Computed properties of Cd7S2Se5 (R-3m)

Cd7S2Se5 was built from Ge7S2Se5 (R-3m; itself made from GeSe by substitution) by replacing Ge by Cd.

The geometry is from PBE (VASP, 500 eV cutoff) under symmetry constraints. Values from the machine-learned potential MACE-MPA-0 follow a separate relaxation.

Computing times, on virtual CPUs of a shared server
Method | k-points | One run
PBE (VASP) | 8×8×8 | 2.7 min on 12 CPUs
MACE-MPA-0 | n/a | 1.6 s on 1 CPU
One run is the wall time to compute the 14-atom cell from scratch, at fixed geometry with those k-points, plus any analysis of its bands, orbitals and charges, which differs between methods.

The density of states is a broadened average over interpolated bands, and can be 20% or more from the value at the Fermi level itself. The orbitals' densities at the program's own Fermi level add up to more than the PBE density of states. Two such values in three are over 10% too low, and some by half. The formation energy's elemental references include the S8 molecule.

The crystal is trigonal (R-3m). Its primitive cell in extended XYZ format, in Å:
14
Lattice="2.006 3.4745 0 -2.006 3.4745 0 0 -2.3163 22.989" pbc="T T T"
S 0 4.633 3.231
S 0 0 19.758
Cd 0 4.633 8.13
Cd 0 0 4.774
Cd 0 2.316 1.672
Cd 0 2.316 21.317
Cd 0 4.633 18.215
Cd 0 0 14.859
Cd 0 2.316 11.495
Se 0 2.316 6.46
Se 0 0 0
Se 0 2.316 16.529
Se 0 4.633 13.172
Se 0 0 9.817

Property | PBE | MACE-MPA-0
Formation energy (eV/atom) | −0.476 | −0.488
Volume per atom (Å³) | 22.89 | 22.85
Bulk modulus (GPa) | n/a | 61
Density of states within 0.4 eV of E_F (states/eV per atom) | 0.15 | n/a

It has no band gap in PBE, and the states at the Fermi level are mainly Se p and Cd s.

At 0 K, MACE-MPA-0 finds no imaginary vibration in a supercell of 56 atoms.